Monoclinic CaFeNiSi2 from first principles

This crystal was derived from CaFeNiSi2 (I-4m2) by rearranging the Fe and Ni atoms into a pattern of space group C2.

Structure relaxed by r2SCAN in our DFT code. Also run on that structure: the hybrid HSE06 (our DFT code). Relaxed separately: PBEsol (our DFT code) and the machine-learned potential SevenNet-0.

Computing times, on virtual CPUs of a shared AMD EPYC server
Method | k-points | One run
r2SCAN (our DFT code) | 7×7×7 | 4 min on 2 CPUs
r2SCAN (VASP) | 7×7×7 | not given
PBEsol (our DFT code) | 7×7×7 | 2.2 min on 2 CPUs
OFR2 (VASP) | 7×7×7 | not given
r2SCAN+rVV10 (our DFT code) | 7×7×7 | 2.9 min on 2 CPUs
HSE06 (our DFT code) | 7×7×7 | 4.4 min on 16 CPUs
SevenNet-0 | n/a | under 1 s on 1 CPU
One run is the wall time to compute the 15-atom cell from scratch, at fixed geometry with those k-points, plus any analysis of its bands, orbitals and charges, which differs between methods.

The properties listed below are for a state with no moment on Fe or Ni. HSE06 tends to make a metal's bands too wide and its moments too large, so a GGA is often nearer to measurement. The density of states is a broadened average over interpolated bands, and can be 20% or more from the value at the Fermi level itself.

data_CaFeNiSi2
_symmetry_space_group_name_H-M 'C2'
_symmetry_Int_Tables_number 5
_cell_length_a 5.558
_cell_length_b 16.505
_cell_length_c 5.652
_cell_angle_alpha 90
_cell_angle_beta 119.45
_cell_angle_gamma 90
loop_
_atom_site_label
_atom_site_fract_x
_atom_site_fract_y
_atom_site_fract_z
Si1 0.1345 0.5022 0.2676
Si2 0.1408 0.1654 0.2704
Si3 0.1233 0.8325 0.2585
Ca1 0 0.0006 0
Ca2 0 0.6663 0
Ca3 0 0.3331 0
Fe1 0 0.0837 0.5
Fe2 0 0.7513 0.5
Ni1 0 0.415 0.5
Fe3 0 0.5821 0.5
Ni2 0 0.2513 0.5
Ni3 0 0.9166 0.5

Property | r2SCAN | HSE06 | PBEsol | SevenNet-0
Formation energy (eV/atom) | −0.475 | n/a | −0.620 | −0.587
Volume per atom (Å³) | 15.05 | n/a | 14.77 | 15.33
Bulk modulus (GPa) | n/a | n/a | n/a | 104
Density of states within 0.4 eV of E_F (states/eV per atom) | 0.54 | 0.35 | 0.61 | n/a

It has no band gap in r2SCAN. It has none in HSE06 either.

At 0 K, SevenNet-0 finds no imaginary vibration in a supercell of 60 atoms. In r2SCAN another ordering, of space group F222, lies 7 meV/atom lower.